Relaxed structures: Al3B5N5P3

Sheets with different numbers of (100) layers were taken from layered Al3B5N5P3, stacked as in the bulk. Indices refer to the conventional cell of the ordered crystal (Cm). Each sheet stands free in vacuum, and its atoms and in-plane lattice relaxed.

Al3B5N5P3 (Cm), relaxed in rVV10:
{"group": "Cm", "cell": {"a": 23.03, "b": 3.05, "c": 5.112, "beta": 95.63}, "sites": [["Al", "2a", 0.0157, 0, 0.8993], ["Al", "2a", 0.3916, 0, 0.7605], ["Al", "2a", 0.4893, 0, 0.3919], ["B", "2a", 0.096, 0, 0.3525], ["B", "2a", 0.1226, 0.5, 0.9701], ["B", "2a", 0.2521, 0, 0.3149], ["B", "2a", 0.2807, 0.5, 0.7134], ["B", "2a", 0.3506, 0.5, 0.3365], ["N", "2a", 0.0272, 0, 0.2761], ["N", "2a", 0.1174, 0.5, 0.2422], ["N", "2a", 0.2564, 0, 0.592], ["N", "2a", 0.3478, 0.5, 0.6448], ["N", "2a", 0.4762, 0, 0.7529], ["P", "2a", 0.1138, 0, 0.7534], ["P", "2a", 0.2709, 0.5, 0.1195], ["P", "2a", 0.3917, 0, 0.2135]]}

Al3B5N5P3 (Cm), relaxed in r2SCAN+D3(BJ)-ATM:
{"group": "Cm", "cell": {"a": 22.907, "b": 3.021, "c": 5.068, "beta": 96.54}, "sites": [["Al", "2a", 0.0108, 0.5, 0.6043], ["Al", "2a", 0.1079, 0.5, 0.2464], ["Al", "2a", 0.4845, 0.5, 0.0948], ["B", "2a", 0.1493, 0, 0.6681], ["B", "2a", 0.2187, 0, 0.2977], ["B", "2a", 0.247, 0.5, 0.6963], ["B", "2a", 0.3784, 0, 0.0168], ["B", "2a", 0.4047, 0.5, 0.6378], ["N", "2a", 0.0236, 0.5, 0.2447], ["N", "2a", 0.1517, 0, 0.3605], ["N", "2a", 0.2429, 0.5, 0.4183], ["N", "2a", 0.3833, 0, 0.7442], ["N", "2a", 0.4735, 0.5, 0.7187], ["P", "2a", 0.1082, 0.5, 0.7908], ["P", "2a", 0.2286, 0, 0.8923], ["P", "2a", 0.3867, 0.5, 0.235]]}

A sheet of Al3B5N5P3 (Cm), 1 layer, relaxed in r2SCAN+D3(BJ):
16
Lattice="5.0654 0 0 0 3.0203 0 0 0 21.4924" pbc="T T F"
B 4.648 1.51 6.548
N 0.975 1.51 6.656
P 3.565 0 6.754
B 1.565 0 7.149
N 1.331 0 8.715
Al 4.522 0 8.976
Al 2.007 1.51 9.567
N 3.862 1.51 9.86
P 1.316 1.51 11.783
Al 4.073 1.51 11.778
B 2.046 0 12.718
N 3.609 0 12.772
B 4.105 0 14.3
P 1.116 0 14.525
N 3.555 1.51 14.846
B 2.158 1.51 14.939

A sheet of Al3B5N5P3 (Cm), 1 layer, relaxed in rVV10:
16
Lattice="5.1106 0 0 0 3.0509 0 0 0 21.4924" pbc="T T F"
B 4.688 1.525 6.492
N 0.978 1.525 6.61
P 3.602 0 6.713
B 1.586 0 7.106
N 1.348 0 8.685
Al 4.561 0 8.957
Al 2.024 1.525 9.556
N 3.899 1.525 9.857
P 1.333 1.525 11.794
Al 4.129 1.525 11.797
B 2.056 0 12.737
N 3.637 0 12.797
B 4.141 0 14.339
P 1.126 0 14.565
N 3.574 1.525 14.888
B 2.169 1.525 14.991

A sheet of Al3B5N5P3 (Cm), 1 layer, relaxed in r2SCAN+D3(BJ)-ATM:
16
Lattice="5.0679 0 0 0 3.0218 0 0 0 21.4924" pbc="T T F"
B 4.65 1.511 6.547
N 0.975 1.511 6.655
P 3.567 0 6.753
B 1.566 0 7.148
N 1.332 0 8.714
Al 4.525 0 8.975
Al 2.008 1.511 9.566
N 3.864 1.511 9.859
P 1.317 1.511 11.784
Al 4.076 1.511 11.778
B 2.047 0 12.719
N 3.611 0 12.773
B 4.106 0 14.301
P 1.117 0 14.526
N 3.556 1.511 14.846
B 2.159 1.511 14.94
